Relaxed structures: Cu3In5Sn3Sb

A uniaxial stress strained Cu3In5Sn3Sb along [010]. Positive strain is tensile. Indices refer to the conventional cell of the ordered crystal (Amm2). The atoms and the rest of the lattice relaxed, so that the only stress is the imposed one.

Cu3In5Sn3Sb (Amm2), -0.8% uniaxial strain along [010], relaxed in PBEsol (VASP):
{"group": "Amm2", "cell": {"a": 4.504, "b": 9.225, "c": 13.437}, "sites": [["Cu", "2b", 0.5, 0, 0.499], ["Cu", "4d", 0, 0.2496, 0.2502], ["In", "2a", 0, 0, 0.3861], ["In", "2a", 0, 0, 0.6182], ["In", "2a", 0, 0, 0.8475], ["In", "4e", 0.5, 0.2268, 0.6316], ["Sb", "2b", 0.5, 0, 0.0008], ["Sn", "2a", 0, 0, 0.1558], ["Sn", "4e", 0.5, 0.229, 0.3645]]}

Cu3In5Sn3Sb (Amm2), +0.8% uniaxial strain along [010], relaxed in PBEsol (VASP):
{"group": "Amm2", "cell": {"a": 4.477, "b": 9.374, "c": 13.333}, "sites": [["Cu", "2b", 0.5, 0, 0.4992], ["Cu", "4d", 0, 0.2486, 0.2505], ["In", "2a", 0, 0, 0.3849], ["In", "2a", 0, 0, 0.6186], ["In", "2a", 0, 0, 0.846], ["In", "4e", 0.5, 0.2261, 0.6306], ["Sb", "2b", 0.5, 0, 0.0004], ["Sn", "2a", 0, 0, 0.1555], ["Sn", "4e", 0.5, 0.2284, 0.3666]]}

Cu3In5Sn3Sb (Amm2), +1.6% uniaxial strain along [010], relaxed in PBEsol (VASP):
{"group": "Amm2", "cell": {"a": 4.46, "b": 9.448, "c": 13.298}, "sites": [["Cu", "2b", 0.5, 0, 0.4994], ["Cu", "4d", 0, 0.2481, 0.2507], ["In", "2a", 0, 0, 0.3845], ["In", "2a", 0, 0, 0.6187], ["In", "2a", 0, 0, 0.8451], ["In", "4e", 0.5, 0.226, 0.6301], ["Sb", "2b", 0.5, 0, 0.0001], ["Sn", "2a", 0, 0, 0.1555], ["Sn", "4e", 0.5, 0.2281, 0.3676]]}

Cu3In5Sn3Sb (Amm2), +1.6% uniaxial strain along [010], other dimensions held, relaxed in PBEsol (VASP):
{"group": "Amm2", "cell": {"a": 4.491, "b": 9.448, "c": 13.377}, "sites": [["Cu", "2b", 0.5, 0, 0.4993], ["Cu", "4d", 0, 0.248, 0.2507], ["In", "2a", 0, 0, 0.3848], ["In", "2a", 0, 0, 0.6184], ["In", "2a", 0, 0, 0.8452], ["In", "4e", 0.5, 0.2258, 0.6306], ["Sb", "2b", 0.5, 0, 0.0002], ["Sn", "2a", 0, 0, 0.1554], ["Sn", "4e", 0.5, 0.2281, 0.367]]}
